Orthorhombic Na2PdAs2 from first principles

The starting structure is that of K2NiAs2 (Cmcm), with Ni replaced by Pd and K replaced by Na.

How was it computed?
The geometry is from PBE (VASP, 450 eV cutoff) under symmetry constraints. Single-point runs followed with the hybrid HSE06@PBE (GPAW). Values from the machine-learned potential PET-MAD-S 1.6+D3(BJ) follow a separate relaxation.

Computing times, on virtual CPUs of a shared server
Method | k-points | One run
PBE (VASP) | 5×5×4 | not given
HSE06@PBE (GPAW) | 3×3×3 | 3.4 min on 2 CPUs
PET-MAD-S 1.6+D3(BJ) | n/a | under 1 s on 1 CPU
One run is the wall time to compute the 10-atom cell from scratch, at fixed geometry with those k-points, plus any analysis of its bands, orbitals and charges, which differs between methods.

The HSE06@PBE k-mesh misses a band edge, which was reached by a step of 0.33 eV along the PBE bands.

Where are the atoms?
The crystal is orthorhombic (Cmcm). Its primitive cell in extended XYZ format, in Å:
10
Lattice="2.993 -6.7656 0 2.993 6.7656 0 0 0 5.7704" pbc="T T T"
Na 2.993 4.084 4.328
Na 2.993 -4.084 1.443
Na 2.993 -0.957 4.328
Na 2.993 0.957 1.443
As 4.753 1.674 4.328
As 1.233 -1.674 1.443
As 4.753 -1.674 1.443
As 1.233 1.674 4.328
Pd 0 0 0
Pd 0 0 2.885

What is known of its stability?
At 0 K, PBE finds almost no stiffness against one strain.

What does the calculation predict?
Property | Method and value
Band gap (eV) | HSE06@PBE gives 1.04
Formation energy (eV/atom) | PBE gives −0.442, PET-MAD-S 1.6+D3(BJ) gives −0.511
Volume per atom (Å³) | PBE gives 23.37, PET-MAD-S 1.6+D3(BJ) gives 21.52
Bulk modulus (GPa) | PET-MAD-S 1.6+D3(BJ) gives 31

Local-orbital PBEsol in the program CP2K disagrees on the band gap, giving 0.00 eV.